Relaxed structures from a DFT study of interstitial O in BN (P63/mmc)

They can include metastable forms and reference structures, such as a clean host or a free molecule. Learned potentials proposed many of the starting structures, and made any amorphous part.

A periodic cell (B100N100O, charge -1, net moment 1 μB), relaxed in r2SCAN+rVV10:
201
Lattice="12.5026 0 0 6.2513 10.8276 0 0 0 13.0573" pbc="T T T"
B 17.57 10.071 1.377
N 6.25 0.724 1.616
N 8.752 0.722 1.582
N 11.254 0.731 1.62
B 4.999 1.444 1.634
B 7.507 1.441 1.6
B 10.016 1.435 1.608
N 2.497 2.889 1.646
N 4.998 2.89 1.628
N 7.5 2.888 1.617
N 10.001 2.89 1.63
B 3.746 3.612 1.633
B 6.25 3.611 1.632
B 8.753 3.607 1.628
B 11.25 3.61 1.638
B 13.747 3.611 1.649
N 3.748 5.056 1.639
N 11.249 5.056 1.636
N 13.749 5.056 1.639
B 12.499 5.777 1.634
B 15 5.779 1.641
N 12.499 7.221 1.633
N 14.999 7.219 1.647
B 13.752 7.943 1.629
N 13.752 9.385 1.621
N 16.249 9.378 1.593
B 12.506 10.106 1.625
B 15.019 10.099 1.595
N 1.248 0.72 1.743
N 3.749 0.724 1.674
B 2.491 1.441 1.682
B 12.489 1.44 1.676
N 12.501 2.892 1.663
N 6.249 5.054 1.668
N 8.751 5.052 1.653
B 4.999 5.784 1.67
B 7.502 5.773 1.696
B 10 5.776 1.654
N 5.003 7.222 1.722
N 10.001 7.22 1.684
B 11.251 7.942 1.653
B 16.251 7.955 1.653
N 11.253 9.386 1.653
B 10.003 10.107 1.7
N 7.507 7.211 1.79
B 6.258 7.938 1.846
B 8.753 7.94 1.759
N 8.761 9.384 1.794
B 7.507 10.102 1.855
N 6.275 9.369 2.01
B 1.251 0.721 4.924
B 3.752 0.722 4.916
B 6.253 0.721 4.894
B 8.754 0.721 4.887
B 11.254 0.719 4.902
N 2.503 1.443 4.921
N 5.003 1.443 4.905
N 7.503 1.443 4.89
N 10.003 1.443 4.895
N 12.504 1.443 4.914
B 2.502 2.886 4.907
B 5.003 2.887 4.901
B 7.503 2.886 4.893
B 10.004 2.885 4.893
B 12.504 2.885 4.901
N 3.753 3.608 4.905
N 6.253 3.608 4.902
N 8.753 3.608 4.897
N 11.254 3.608 4.898
N 13.755 3.608 4.904
B 3.753 5.052 4.903
B 6.253 5.052 4.911
B 8.753 5.052 4.907
B 11.254 5.052 4.898
B 13.755 5.052 4.897
N 5.003 5.773 4.914
N 7.503 5.773 4.921
N 10.003 5.774 4.907
N 12.504 5.774 4.899
N 15.005 5.774 4.9
B 5.003 7.218 4.918
B 7.502 7.218 4.931
B 10.003 7.218 4.915
B 12.505 7.218 4.897
B 15.006 7.218 4.896
N 6.253 7.938 4.94
N 8.753 7.94 4.934
N 11.254 7.94 4.907
N 13.754 7.939 4.895
N 16.255 7.939 4.907
B 6.251 9.384 4.923
B 8.752 9.384 4.934
B 11.254 9.384 4.908
B 13.756 9.384 4.89
B 16.257 9.384 4.899
N 7.504 10.106 4.943
N 10.004 10.105 4.926
N 12.504 10.105 4.897
N 15.004 10.105 4.892
N 17.504 10.105 4.927
N 1.249 0.723 8.14
N 6.25 0.723 8.142
N 8.75 0.723 8.116
N 11.251 0.724 8.109
B 7.501 1.444 8.135
B 10.002 1.444 8.118
B 12.501 1.444 8.13
N 2.499 2.889 8.149
N 7.5 2.888 8.144
N 10.001 2.889 8.129
N 12.501 2.889 8.134
B 8.751 3.611 8.145
B 11.251 3.611 8.139
B 13.751 3.61 8.147
N 3.749 5.054 8.15
N 11.251 5.055 8.149
N 13.751 5.054 8.147
B 12.501 5.776 8.15
B 15.001 5.776 8.146
N 5 7.219 8.141
N 12.501 7.22 8.146
N 15.001 7.219 8.132
B 13.751 7.941 8.136
B 16.252 7.941 8.129
N 6.251 9.384 8.123
N 13.751 9.384 8.124
N 16.251 9.384 8.107
B 12.501 10.106 8.142
B 15.003 10.106 8.115
B 17.504 10.105 8.127
N 3.749 0.723 8.154
B 2.498 1.444 8.153
B 4.999 1.444 8.153
N 5 2.888 8.153
B 3.749 3.61 8.155
B 6.25 3.611 8.155
N 6.25 5.054 8.157
N 8.751 5.054 8.156
B 5 5.777 8.154
B 7.5 5.777 8.162
B 10 5.777 8.159
N 7.5 7.219 8.159
N 10.001 7.22 8.161
B 6.25 7.944 8.15
B 8.749 7.942 8.164
B 11.25 7.941 8.157
N 8.751 9.385 8.157
N 11.251 9.385 8.153
B 7.498 10.105 8.15
B 9.999 10.106 8.159
N 17.479 10.118 11.033
B 11.246 0.724 11.193
B 16.247 9.388 11.196
B 8.751 0.722 11.288
N 12.501 1.44 11.31
N 9.997 1.451 11.254
N 16.255 7.944 11.321
B 13.751 9.383 11.349
N 14.994 10.106 11.254
B 1.253 0.708 11.38
B 3.752 0.72 11.414
B 6.253 0.72 11.395
N 2.505 1.444 11.391
N 5.005 1.442 11.414
N 7.502 1.443 11.364
B 2.504 2.883 11.403
B 5.004 2.886 11.417
B 7.504 2.887 11.398
B 10.002 2.889 11.351
B 12.504 2.878 11.37
N 3.754 3.607 11.412
N 6.254 3.607 11.42
N 8.752 3.61 11.399
N 11.254 3.608 11.378
N 13.755 3.606 11.406
B 3.756 5.052 11.409
B 6.254 5.054 11.425
B 8.75 5.056 11.43
B 11.253 5.051 11.418
B 13.757 5.05 11.417
N 5.002 5.771 11.404
N 7.502 5.774 11.436
N 10.003 5.774 11.438
N 12.505 5.773 11.422
N 15.006 5.774 11.409
B 5.014 7.224 11.397
B 12.504 7.218 11.416
B 15.011 7.221 11.375
N 11.253 7.939 11.433
N 13.754 7.939 11.377
B 8.736 9.392 11.448
B 11.249 9.384 11.422
N 7.507 10.112 11.44
N 10.003 10.106 11.422
N 12.502 10.105 11.395
B 7.486 7.229 11.462
B 9.996 7.222 11.454
N 6.247 7.934 11.464
N 8.751 7.941 11.475
B 6.185 9.425 11.678
O 18.138 9.778 13.051

A periodic cell (B48N48O, charge -1, net moment 1 μB), relaxed in r2SCAN+rVV10:
97
Lattice="3.7508 -6.4965 6.5286 -7.5016 0 6.5286 -5.001 -8.662 0" pbc="T T T"
B -3.739 -9.391 1.604
N -6.239 -7.95 1.647
N -3.738 -7.948 1.61
B -4.991 -7.225 1.629
B -2.487 -7.226 1.618
N -4.99 -5.784 1.635
N -2.49 -5.783 1.62
B -3.743 -5.062 1.626
B -1.241 -5.057 1.612
N -3.742 -3.618 1.622
N -1.243 -3.616 1.587
B -2.492 -2.893 1.616
B 0.007 -2.895 1.599
N -2.493 -1.449 1.626
N 0.011 -1.45 1.588
B -1.241 -0.727 1.623
N -4.969 -11.543 4.513
B -3.739 -12.276 4.685
B -4.987 -10.111 4.679
N -3.739 -9.385 4.743
N -2.486 -11.559 4.768
B -2.494 -10.115 4.789
N -6.243 -9.397 4.804
B -3.741 -7.945 4.831
N 1.255 -5.06 4.799
B -7.498 -10.13 4.875
N -8.751 -9.394 4.894
N -1.245 -9.396 4.867
B -8.748 -7.955 4.913
B -6.245 -7.957 4.859
B -1.246 -7.95 4.87
N -7.497 -7.232 4.908
N -4.995 -7.229 4.865
N -2.492 -7.227 4.869
N 0.006 -7.233 4.866
B -7.497 -5.788 4.913
B -4.99 -5.782 4.904
B -2.48 -5.774 4.906
B -0.007 -5.781 4.856
N -6.247 -5.065 4.911
N -3.744 -5.062 4.931
N -1.241 -5.071 4.912
B -6.245 -3.621 4.906
B -3.729 -3.612 4.923
N -4.997 -2.899 4.904
N -2.498 -2.892 4.934
B -4.998 -1.457 4.908
B -1.176 -3.583 5.151
O -5.597 -11.944 6.525
B -5.057 -11.6 7.909
B -2.506 -11.567 8.149
N -4.997 -10.11 8.127
N -2.493 -10.117 8.129
B -3.757 -9.405 8.142
N -7.492 -5.781 8.143
B -6.242 -5.061 8.148
N -6.243 -3.617 8.125
B -3.74 -13.711 8.201
N -3.736 -12.286 8.152
N -9.991 -10.115 8.156
N -7.492 -10.12 8.238
B -8.735 -9.397 8.179
B -6.23 -9.399 8.181
B -1.247 -9.396 8.156
N -8.74 -7.95 8.154
N -3.745 -7.952 8.179
N -1.243 -7.95 8.193
N -6.243 -7.947 8.175
B -7.489 -7.226 8.161
B -4.992 -7.229 8.175
B -2.496 -7.233 8.223
B 0.006 -7.22 8.203
N -4.994 -5.783 8.181
B -4.994 -2.897 8.179
N -2.5 -5.793 8.308
N 0.006 -5.781 8.266
B -3.745 -5.064 8.26
N -3.752 -3.62 8.28
B -7.501 -11.565 8.359
B -1.251 -5.067 8.379
N -6.271 -12.295 8.536
N -8.749 -13.727 11.422
B -8.746 -12.283 11.4
B -7.498 -10.118 11.43
B -4.997 -10.122 11.441
N -6.247 -9.398 11.434
N -3.748 -9.396 11.435
B -6.25 -7.953 11.411
B -3.75 -7.953 11.436
N -5 -7.229 11.421
N -2.5 -7.231 11.447
B -5.005 -5.783 11.394
B -7.5 -14.45 11.45
N -6.249 -13.729 11.469
B -6.246 -12.285 11.455
N -7.497 -11.561 11.456
N -4.996 -11.563 11.469

A periodic cell (B48N48O), relaxed in HSE06:
97
Lattice="3.7508 -6.4965 6.5286 -7.5016 0 6.5286 -5.001 -8.662 0" pbc="T T T"
B -3.752 -9.391 1.603
N -6.255 -7.947 1.607
N -3.754 -7.948 1.59
B -5.001 -7.227 1.592
B -2.502 -7.227 1.611
N -5.004 -5.782 1.611
N -2.503 -5.782 1.604
B -3.751 -5.06 1.606
B -1.251 -5.061 1.621
N -3.754 -3.617 1.615
N -1.253 -3.617 1.607
B -2.503 -2.895 1.606
B -0.002 -2.895 1.613
N -2.504 -1.451 1.606
N -0.003 -1.451 1.598
B -1.253 -0.731 1.599
B -6.318 -7.972 4.726
N -5.051 -7.196 4.723
B -5.013 -5.711 4.731
N -5.001 -11.56 4.841
B -7.506 -10.116 4.841
B -4.986 -10.118 4.806
B -2.495 -10.124 4.825
N -6.255 -9.393 4.788
N -3.737 -9.422 4.791
B -1.238 -7.946 4.832
N -7.525 -7.225 4.778
N -2.468 -7.222 4.795
B -7.513 -5.775 4.81
B -2.489 -5.793 4.811
N -3.751 -5.055 4.793
N -1.247 -5.058 4.845
N -6.263 -5.039 4.785
B -3.749 -3.61 4.845
B -1.248 -3.618 4.846
B -3.748 -12.281 4.867
N -2.495 -11.567 4.859
N -8.755 -9.39 4.868
N -1.243 -9.395 4.856
B -8.773 -7.95 4.851
N 0.011 -7.225 4.873
B 0.003 -5.784 4.874
N 1.25 -5.06 4.9
B -6.259 -3.595 4.862
N -5.002 -2.891 4.874
N -2.501 -2.893 4.854
B -5.004 -1.448 4.896
B -3.711 -7.972 5.005
O -4.55 -7.487 6.088
B -3.756 -13.721 8.136
N -3.755 -12.278 8.148
N -10.005 -10.113 8.139
N -6.255 -12.278 8.161
B -7.505 -11.556 8.169
B -5.006 -11.553 8.169
B -2.505 -11.554 8.154
N -7.504 -10.113 8.175
N -5.004 -10.111 8.224
N -2.503 -10.113 8.2
B -8.754 -9.391 8.161
B -6.255 -9.387 8.235
B -1.253 -9.391 8.183
N -8.754 -7.948 8.161
N -1.253 -7.948 8.205
B -7.502 -7.228 8.22
B -0.004 -7.226 8.158
N -7.504 -5.782 8.189
N -2.505 -5.783 8.23
N -0.004 -5.782 8.152
B -6.251 -5.061 8.224
B -3.757 -5.061 8.241
B -1.257 -5.061 8.174
N -6.254 -3.617 8.167
N -3.754 -3.617 8.18
B -5.003 -2.895 8.164
B -3.753 -9.388 8.276
N -6.258 -7.948 8.296
B -5.002 -7.226 8.308
B -2.505 -7.228 8.281
N -5.005 -5.778 8.302
N -3.746 -7.952 8.389
B -7.508 -14.445 11.448
N -6.26 -13.722 11.424
B -8.75 -12.282 11.423
B -6.255 -12.278 11.422
N -7.5 -11.558 11.427
N -5.002 -11.555 11.408
B -7.502 -10.113 11.418
B -5.003 -10.108 11.433
N -6.249 -9.391 11.439
N -3.755 -9.384 11.441
B -6.246 -7.946 11.435
B -5.003 -5.78 11.449
N -8.752 -13.724 11.452
B -3.753 -7.941 11.455
N -4.999 -7.222 11.464
N -2.5 -7.225 11.454

A periodic cell (B48N48O, charge -1, net moment 1 μB), relaxed in HSE06:
97
Lattice="3.7508 -6.4965 6.5286 -7.5016 0 6.5286 -5.001 -8.662 0" pbc="T T T"
B -1.182 -0.741 1.37
N -6.244 -7.914 1.613
B -2.501 -2.863 1.65
N -2.504 -1.44 1.576
N -3.747 -7.93 1.73
B -5.009 -7.207 1.678
B -2.504 -7.207 1.673
N -5 -5.756 1.678
N -2.499 -5.761 1.652
B -3.751 -5.037 1.669
B -1.249 -5.033 1.659
N -3.753 -3.597 1.661
N -1.244 -3.595 1.702
B -3.736 -9.377 1.828
B 0.014 -2.883 1.811
N 0.036 -1.452 1.964
B -1.247 -7.931 4.847
N -0.006 -7.207 4.754
B 0.004 -5.763 4.792
N 1.25 -5.033 4.765
B -3.744 -12.258 4.857
N -4.994 -11.54 4.912
N -2.491 -11.54 4.879
B -7.494 -10.093 4.911
B -4.995 -10.095 4.912
B -2.491 -10.097 4.899
N -8.741 -9.373 4.897
N -6.242 -9.374 4.934
N -3.74 -9.374 4.925
N -1.241 -9.375 4.873
B -8.741 -7.932 4.883
B -6.242 -7.933 4.914
B -3.743 -7.931 4.918
N -7.49 -7.21 4.902
N -4.991 -7.209 4.922
N -2.494 -7.207 4.896
B -7.491 -5.766 4.896
B -4.996 -5.764 4.919
B -2.495 -5.763 4.897
N -6.243 -5.044 4.915
N -3.744 -5.042 4.922
N -1.245 -5.042 4.872
B -6.258 -3.589 4.941
B -3.749 -3.595 4.929
B -1.245 -3.598 4.902
N -2.493 -2.876 4.922
B -5.006 -1.425 4.921
N -4.994 -2.876 4.95
O 3.145 -7.518 6.521
B -3.733 -13.71 8.14
N -6.246 -12.258 8.139
B -4.995 -11.536 8.149
N -4.999 -10.091 8.139
B -6.248 -9.37 8.137
B -3.748 -9.368 8.144
N -6.25 -7.927 8.126
N -3.749 -7.927 8.118
N -1.248 -7.927 8.147
B -7.5 -7.205 8.15
B -4.996 -7.205 8.139
B -2.496 -7.207 8.138
B 0.019 -7.213 8.122
N -4.996 -5.761 8.136
N -2.496 -5.762 8.128
N 0.005 -5.762 8.11
B -3.744 -5.042 8.147
B -1.24 -5.044 8.128
N -3.748 -12.256 8.165
B -7.495 -11.538 8.156
B -2.499 -11.534 8.179
N -7.497 -10.094 8.157
N -2.501 -10.09 8.161
B -8.744 -9.369 8.203
B -1.249 -9.368 8.167
N -8.75 -7.926 8.178
N -7.5 -5.762 8.165
B -6.247 -5.044 8.187
N -3.745 -3.597 8.175
N -9.985 -10.095 8.291
N -6.239 -3.607 8.276
B -4.993 -2.877 8.251
N -5.026 -7.192 11.073
B -6.256 -7.926 11.224
B -5.003 -5.758 11.223
N -8.746 -13.706 11.326
N -6.243 -9.37 11.339
B -7.489 -14.438 11.382
N -6.237 -13.703 11.383
B -8.742 -12.269 11.382
B -6.24 -12.263 11.388
N -7.492 -11.54 11.401
N -4.991 -11.544 11.399
B -7.487 -10.095 11.385
B -4.982 -10.093 11.406
N -3.748 -9.384 11.487
N -2.483 -7.199 11.451
B -3.806 -7.888 11.688

A periodic cell (B48N48O, charge -2), relaxed in HSE06:
97
Lattice="3.7508 -6.4965 6.5286 -7.5016 0 6.5286 -5.001 -8.662 0" pbc="T T T"
N -3.756 -7.951 1.645
B -5.008 -7.23 1.65
B -2.508 -7.229 1.645
N -5.007 -5.787 1.645
N -6.253 -7.954 1.665
N -2.512 -5.787 1.659
B -3.761 -5.065 1.655
N -3.763 -3.622 1.657
N -2.508 -1.456 1.742
B -3.769 -9.401 1.75
B -1.264 -5.049 1.77
B -2.499 -2.909 1.765
B -1.243 -0.738 1.76
N -1.277 -3.631 1.886
N -0.005 -1.438 1.882
B -0.009 -2.908 2.342
N -0.004 -2.874 3.984
B -5.004 -10.114 4.506
N -6.247 -9.392 4.734
N -3.76 -9.394 4.732
B -6.248 -7.954 4.834
B -3.75 -7.952 4.829
B -7.495 -10.122 4.868
B -2.516 -10.128 4.86
N -8.753 -9.393 4.913
N -1.259 -9.403 4.896
B -8.759 -7.952 4.909
B -1.255 -7.96 4.888
N -7.503 -7.232 4.902
N -4.999 -7.223 4.851
N -2.499 -7.228 4.884
N -0.004 -7.249 4.898
B -7.504 -5.787 4.92
B -4.99 -5.777 4.909
B -2.475 -5.768 4.901
B -0.006 -5.796 4.886
N -6.249 -5.063 4.931
N -3.739 -5.056 4.934
N -1.235 -5.06 4.882
N 1.224 -5.063 4.888
B -6.243 -3.618 4.949
B -5.001 -1.455 4.947
B -3.917 -12.214 4.953
N -2.553 -11.552 4.973
B -3.706 -3.607 4.966
B -1.095 -3.55 4.953
N -4.985 -2.898 4.956
N -2.458 -2.884 4.977
O -5.009 -11.852 6.075
B -5.013 -11.618 7.62
N -5.014 -10.116 7.927
B -3.78 -9.409 8.045
B -3.751 -13.719 8.143
N -6.281 -12.3 8.093
N -3.741 -12.296 8.089
B -7.505 -11.576 8.132
B -2.52 -11.572 8.114
N -7.51 -10.121 8.106
N -2.513 -10.118 8.088
B -6.247 -9.407 8.052
B -1.264 -9.4 8.147
N -6.261 -7.953 8.142
N -3.765 -7.957 8.133
B -8.759 -9.404 8.177
N -8.759 -7.953 8.173
N -1.26 -7.954 8.171
B -7.508 -7.224 8.197
B -5.012 -7.23 8.152
B -2.514 -7.235 8.171
B -0.003 -7.229 8.197
N -5.011 -5.79 8.197
N -2.515 -5.796 8.204
N -0.008 -5.788 8.153
B -3.762 -5.067 8.207
B -1.266 -5.059 8.152
N -3.763 -3.628 8.213
N -10.01 -10.12 8.261
N -7.512 -5.786 8.277
B -6.257 -5.05 8.302
B -5.021 -2.914 8.298
N -6.247 -3.632 8.413
B -6.258 -7.963 11.449
B -7.523 -14.446 11.471
N -8.774 -13.725 11.477
N -6.264 -13.729 11.458
B -8.807 -12.276 11.488
B -6.27 -12.284 11.459
N -7.528 -11.568 11.469
N -5.009 -11.568 11.468
B -7.513 -10.127 11.456
B -5.002 -10.125 11.47
N -6.255 -9.409 11.461
N -3.75 -9.398 11.469
B -3.762 -7.953 11.475
N -5.013 -7.232 11.459
N -2.508 -7.231 11.476
B -5.039 -5.772 11.452

A periodic cell (B48N48O), relaxed in DD-RSH-CAM:
97
Lattice="3.7508 -6.4965 6.5286 -7.5016 0 6.5286 -5.001 -8.662 0" pbc="T T T"
B -3.753 -9.391 1.609
N -6.255 -7.947 1.614
N -3.754 -7.947 1.596
B -5.002 -7.227 1.599
B -2.502 -7.227 1.617
N -5.005 -5.782 1.619
N -2.503 -5.782 1.611
B -3.752 -5.06 1.613
B -1.252 -5.061 1.626
N -3.754 -3.617 1.622
N -1.253 -3.617 1.613
B -2.503 -2.895 1.612
B -0.002 -2.895 1.617
N -2.504 -1.451 1.612
N -0.004 -1.451 1.604
B -1.253 -0.731 1.605
B -6.319 -7.97 4.736
N -5.055 -7.194 4.742
B -5.016 -5.711 4.74
N -5.001 -11.56 4.843
B -7.505 -10.115 4.842
B -4.986 -10.118 4.812
B -2.494 -10.125 4.826
N -6.254 -9.391 4.796
N -3.736 -9.423 4.796
B -8.775 -7.95 4.85
B -1.237 -7.946 4.831
N -7.526 -7.225 4.784
N -2.467 -7.222 4.8
B -7.514 -5.775 4.813
B -2.489 -5.793 4.817
N -3.752 -5.056 4.801
N -1.247 -5.058 4.846
N -6.265 -5.037 4.79
B -3.749 -3.611 4.845
B -1.249 -3.618 4.847
B -3.748 -12.281 4.865
N -2.495 -11.567 4.859
N -8.755 -9.391 4.864
N -1.243 -9.394 4.855
N 0.012 -7.226 4.869
B 0.003 -5.784 4.87
N 1.251 -5.061 4.893
B -6.259 -3.594 4.858
N -5.001 -2.891 4.869
N -2.501 -2.892 4.853
B -5.005 -1.449 4.888
B -3.706 -7.975 5.017
O -4.538 -7.494 6.075
B -3.757 -13.721 8.144
N -10.005 -10.113 8.145
N -6.255 -12.278 8.168
N -3.755 -12.278 8.156
B -7.505 -11.556 8.174
B -5.006 -11.553 8.175
B -2.505 -11.554 8.16
N -7.505 -10.113 8.179
N -5.004 -10.111 8.223
N -2.503 -10.113 8.202
B -8.754 -9.391 8.165
B -6.255 -9.388 8.23
B -1.253 -9.39 8.185
N -8.754 -7.948 8.164
N -1.253 -7.948 8.204
B -7.502 -7.227 8.216
B -0.004 -7.226 8.162
N -7.504 -5.782 8.189
N -2.505 -5.783 8.226
N -0.005 -5.782 8.158
B -6.252 -5.061 8.219
B -3.756 -5.061 8.235
B -1.257 -5.061 8.178
N -6.254 -3.617 8.169
N -3.754 -3.616 8.182
B -5.004 -2.894 8.167
B -3.753 -9.388 8.271
N -6.257 -7.948 8.281
B -5.001 -7.227 8.292
B -2.505 -7.228 8.274
N -5.005 -5.779 8.285
N -3.746 -7.952 8.374
B -7.508 -14.445 11.439
N -8.752 -13.723 11.442
N -6.26 -13.722 11.418
B -8.75 -12.282 11.418
B -6.255 -12.278 11.417
N -7.499 -11.559 11.422
N -5.002 -11.554 11.404
B -7.502 -10.114 11.413
B -5.004 -10.107 11.424
N -6.25 -9.391 11.431
N -3.755 -9.383 11.431
B -6.246 -7.947 11.427
B -3.754 -7.941 11.443
N -2.501 -7.225 11.443
B -5.002 -5.78 11.438
N -4.999 -7.222 11.451

A periodic cell (B48N48O, charge -1, net moment 1 μB), relaxed in DD-RSH-CAM:
97
Lattice="3.7508 -6.4965 6.5286 -7.5016 0 6.5286 -5.001 -8.662 0" pbc="T T T"
B -1.181 -0.743 1.379
N -6.247 -7.918 1.608
B -2.498 -2.86 1.647
N -2.502 -1.436 1.583
N -3.748 -7.929 1.72
B -5.012 -7.209 1.666
B -2.504 -7.206 1.673
N -4.999 -5.758 1.667
N -2.5 -5.76 1.655
B -3.752 -5.036 1.664
B -1.249 -5.034 1.663
N -3.749 -3.596 1.656
N -1.243 -3.595 1.701
B -3.74 -9.378 1.814
B 0.015 -2.877 1.803
N 0.038 -1.452 1.956
B -1.244 -7.929 4.849
N -0.003 -7.206 4.769
B 0.003 -5.762 4.802
N 1.251 -5.034 4.776
B -3.746 -12.259 4.855
N -4.994 -11.537 4.903
N -2.492 -11.541 4.873
B -7.494 -10.093 4.91
B -4.994 -10.093 4.907
B -2.489 -10.098 4.891
N -8.741 -9.372 4.899
N -6.242 -9.374 4.928
N -3.739 -9.374 4.915
N -1.241 -9.373 4.87
B -8.743 -7.931 4.887
B -6.243 -7.932 4.911
B -3.744 -7.931 4.91
N -7.491 -7.21 4.901
N -4.992 -7.209 4.915
N -2.494 -7.209 4.891
B -7.493 -5.765 4.896
B -4.995 -5.764 4.912
B -2.495 -5.764 4.893
N -6.243 -5.045 4.91
N -3.743 -5.042 4.915
N -1.246 -5.041 4.871
B -6.258 -3.591 4.933
B -3.75 -3.594 4.922
B -1.244 -3.597 4.896
N -4.995 -2.875 4.94
N -2.493 -2.877 4.915
B -5.006 -1.424 4.919
O 3.145 -7.532 6.523
B -3.733 -13.708 8.139
N -6.248 -12.259 8.144
N -4.999 -10.091 8.144
B -6.246 -9.369 8.144
B -3.748 -9.368 8.145
N -6.252 -7.926 8.137
N -3.748 -7.927 8.125
N -1.248 -7.929 8.148
B -4.996 -7.208 8.145
B -2.495 -7.207 8.142
B 0.017 -7.214 8.127
N -4.996 -5.764 8.147
N -2.496 -5.762 8.136
N 0.006 -5.763 8.118
B -1.24 -5.044 8.135
N -3.748 -12.254 8.161
B -7.496 -11.536 8.161
B -4.996 -11.536 8.15
B -2.498 -11.535 8.172
N -7.496 -10.091 8.162
N -2.5 -10.09 8.158
B -8.746 -9.372 8.203
B -1.247 -9.37 8.164
N -8.75 -7.928 8.182
B -7.502 -7.203 8.159
N -7.498 -5.76 8.174
B -6.244 -5.041 8.191
B -3.745 -5.042 8.154
N -3.744 -3.598 8.178
B -4.993 -2.877 8.245
N -9.988 -10.095 8.28
N -6.24 -3.605 8.269
N -5.028 -7.189 11.088
B -6.251 -7.923 11.239
B -5.004 -5.763 11.238
N -8.746 -13.706 11.336
N -6.243 -9.371 11.345
B -7.491 -14.441 11.392
N -6.241 -13.704 11.391
B -8.742 -12.268 11.382
B -6.238 -12.264 11.392
N -7.491 -11.54 11.399
N -4.992 -11.541 11.402
B -7.487 -10.094 11.385
B -4.98 -10.091 11.408
N -3.745 -9.382 11.476
N -2.486 -7.202 11.452
B -3.808 -7.89 11.678

A periodic cell (B48N48O, charge -2), relaxed in DD-RSH-CAM:
97
Lattice="3.7508 -6.4965 6.5286 -7.5016 0 6.5286 -5.001 -8.662 0" pbc="T T T"
N -5.006 -5.787 1.642
N -6.253 -7.953 1.668
N -3.755 -7.949 1.658
B -5.007 -7.23 1.654
B -2.507 -7.228 1.657
N -2.512 -5.787 1.672
B -3.761 -5.064 1.661
N -3.764 -3.622 1.664
N -2.508 -1.455 1.746
B -3.768 -9.399 1.763
B -1.263 -5.048 1.782
B -2.5 -2.909 1.775
B -1.242 -0.736 1.769
N -1.28 -3.631 1.9
N -0.005 -1.433 1.897
B -0.01 -2.906 2.351
N -0.003 -2.869 3.996
B -5.004 -10.108 4.506
N -6.248 -9.39 4.737
N -3.759 -9.392 4.735
B -6.249 -7.952 4.834
B -3.75 -7.951 4.83
B -7.495 -10.121 4.866
B -2.516 -10.128 4.859
N -8.753 -9.392 4.91
N -1.259 -9.404 4.896
B -8.759 -7.951 4.908
B -1.254 -7.961 4.889
N -7.504 -7.23 4.899
N -4.999 -7.223 4.852
N -2.498 -7.229 4.883
N -0.004 -7.25 4.9
B -7.504 -5.786 4.917
B -4.989 -5.777 4.906
B -2.474 -5.769 4.9
B -0.006 -5.797 4.891
N -6.248 -5.063 4.926
N -3.738 -5.055 4.93
N -1.235 -5.062 4.886
N 1.224 -5.065 4.892
B -6.244 -3.618 4.942
N -4.986 -2.898 4.95
B -5.001 -1.456 4.942
B -3.92 -12.216 4.961
N -2.554 -11.552 4.97
B -3.706 -3.606 4.96
B -1.091 -3.551 4.959
N -2.457 -2.884 4.973
O -5.011 -11.869 6.072
B -5.012 -11.621 7.605
N -5.014 -10.117 7.915
B -6.246 -9.408 8.048
B -3.781 -9.411 8.037
B -3.75 -13.72 8.135
N -6.283 -12.302 8.074
N -3.738 -12.299 8.071
B -7.506 -11.577 8.124
B -2.519 -11.572 8.105
N -7.511 -10.121 8.106
N -2.513 -10.118 8.084
B -1.265 -9.4 8.147
N -6.261 -7.953 8.142
N -3.765 -7.957 8.127
N -0.008 -5.788 8.149
B -1.267 -5.059 8.138
B -8.759 -9.404 8.181
N -8.758 -7.953 8.181
N -1.261 -7.954 8.168
B -7.508 -7.223 8.202
B -5.012 -7.23 8.152
B -2.515 -7.235 8.164
B -0.003 -7.228 8.196
N -5.011 -5.791 8.202
N -2.517 -5.797 8.193
B -3.763 -5.067 8.203
N -3.763 -3.627 8.21
N -10.01 -10.12 8.266
N -7.511 -5.785 8.284
B -6.256 -5.049 8.312
B -5.022 -2.915 8.305
N -6.246 -3.632 8.427
B -6.258 -7.964 11.448
B -7.524 -14.446 11.469
N -8.774 -13.724 11.475
N -6.265 -13.729 11.458
B -8.808 -12.275 11.485
B -6.269 -12.284 11.459
N -7.528 -11.568 11.467
N -5.009 -11.568 11.467
B -7.513 -10.127 11.454
B -5.002 -10.126 11.466
N -6.256 -9.409 11.46
N -3.751 -9.398 11.463
B -3.762 -7.953 11.47
N -5.014 -7.233 11.457
N -2.508 -7.232 11.472
B -5.038 -5.773 11.452
